Computed properties of Ga3PBiSb (P3m1)

This crystal was derived from In3PAsSb (P3m1; itself made from InAs by substitution) by replacing In by Ga, then replacing As by Bi.

How was it computed?
The geometry is from PBEsol (VASP, 520 eV cutoff) under symmetry constraints. Values from the machine-learned potential PET-OMAD-S follow a separate relaxation.

Computing times, on virtual CPUs of a shared server
Method | k-points | One run
PBEsol (VASP) | 11×11×4 | not given
r2SCAN (GPAW) | 11×11×4 | 7.1 min on 4 CPUs
HSEsol (VASP) | 6×6×2 | not given
PET-OMAD-S | n/a | under 1 s on 1 CPU
One run is the wall time to compute the 6-atom cell from scratch, at fixed geometry with those k-points, plus any analysis of its bands, orbitals and charges, which differs between methods.

The density of states is a broadened average over interpolated bands, and can be 20% or more from the value at the Fermi level itself. The formation energy's elemental references include orthorhombic P.

What does the calculation predict?
Property | PBEsol | PET-OMAD-S
Formation energy (eV/atom) | −0.066 | −0.073
Volume per atom (Å³) | 26.61 | 26.47
Bulk modulus (GPa) | n/a | 51
Density of states at E_F (states/eV per atom) | 0.10 | n/a
Highest phonon at Γ (cm⁻¹) | n/a | 323

It has no band gap in PBEsol.

What is known of its stability?
At 0 K, local-orbital PBE in the program SIESTA finds no imaginary vibration at the zone centre, though PET-OMAD-S finds a vibration that is very soft or unstable.

Where are the atoms?
The crystal is trigonal (P3m1). Its primitive cell in extended XYZ format, in Å:
6
Lattice="4.2131 0 0 -2.1066 3.6487 0 0 0 10.3875" pbc="T T T"
P 0 0 0.03
Bi 2.107 1.216 7.045
Ga 2.107 1.216 9.794
Ga 0 2.432 5.966
Ga 0 0 2.389
Sb 0 2.432 3.341